Relaxed structures: MgZn2O3

In MgZn2O3, every O atom was replaced by S or Se. Each began in the structure of MgZn2O3, and the atoms and the lattice relaxed within its symmetry.

MgZn2O3 (P3m1), relaxed in PBEsol (VASP):
{"group": "P3m1", "cell": {"a": 3.231, "c": 7.868}, "sites": [["Mg", "1a", 0, 0, 0.9971], ["O", "1a", 0, 0, 0.2483], ["O", "1b", "1/3", "2/3", 0.5842], ["O", "1c", "2/3", "1/3", 0.9189], ["Zn", "1b", "1/3", "2/3", 0.3334], ["Zn", "1c", "2/3", "1/3", 0.6681]]}

MgZn2O3 (P3m1), relaxed in rSCAN (GPAW):
{"group": "P3m1", "cell": {"a": 3.221, "c": 7.855}, "sites": [["Mg", "1a", 0, 0, 0.9975], ["O", "1a", 0, 0, 0.2485], ["O", "1b", "1/3", "2/3", 0.584], ["O", "1c", "2/3", "1/3", 0.9186], ["Zn", "1b", "1/3", "2/3", 0.3336], ["Zn", "1c", "2/3", "1/3", 0.6678]]}

MgZn2S3 (P3m1), relaxed in PBEsol (VASP):
{"group": "P3m1", "cell": {"a": 3.852, "c": 9.482}, "sites": [["Mg", "1a", 0, 0, 0.0008], ["S", "1a", 0, 0, 0.2591], ["S", "1b", "1/3", "2/3", 0.5834], ["S", "1c", "2/3", "1/3", 0.9064], ["Zn", "1b", "1/3", "2/3", 0.3387], ["Zn", "1c", "2/3", "1/3", 0.6616]]}

MgZn2S3 (P3m1), relaxed in rSCAN (GPAW):
{"group": "P3m1", "cell": {"a": 3.863, "c": 9.5}, "sites": [["Mg", "1a", 0, 0, 0.0003], ["S", "1a", 0, 0, 0.2584], ["S", "1b", "1/3", "2/3", 0.5834], ["S", "1c", "2/3", "1/3", 0.9072], ["Zn", "1b", "1/3", "2/3", 0.3386], ["Zn", "1c", "2/3", "1/3", 0.662]]}

MgZn2Se3 (P3m1), relaxed in PBEsol (VASP):
{"group": "P3m1", "cell": {"a": 4.05, "c": 9.982}, "sites": [["Mg", "1a", 0, 0, 0.001], ["Se", "1a", 0, 0, 0.2592], ["Se", "1b", "1/3", "2/3", 0.5834], ["Se", "1c", "2/3", "1/3", 0.9062], ["Zn", "1b", "1/3", "2/3", 0.3388], ["Zn", "1c", "2/3", "1/3", 0.6615]]}

MgZn2Se3 (P3m1), relaxed in LDA (Quantum ESPRESSO):
{"group": "P3m1", "cell": {"a": 3.996, "c": 9.858}, "sites": [["Mg", "1a", 0, 0, 0.0013], ["Se", "1a", 0, 0, 0.2596], ["Se", "1b", "1/3", "2/3", 0.5833], ["Se", "1c", "2/3", "1/3", 0.9057], ["Zn", "1b", "1/3", "2/3", 0.3389], ["Zn", "1c", "2/3", "1/3", 0.6612]]}

MgZn2Se3 (P3m1), relaxed in rSCAN (GPAW):
{"group": "P3m1", "cell": {"a": 4.061, "c": 9.995}, "sites": [["Mg", "1a", 0, 0, 0.0004], ["Se", "1a", 0, 0, 0.2585], ["Se", "1b", "1/3", "2/3", 0.5835], ["Se", "1c", "2/3", "1/3", 0.907], ["Zn", "1b", "1/3", "2/3", 0.3387], ["Zn", "1c", "2/3", "1/3", 0.6619]]}
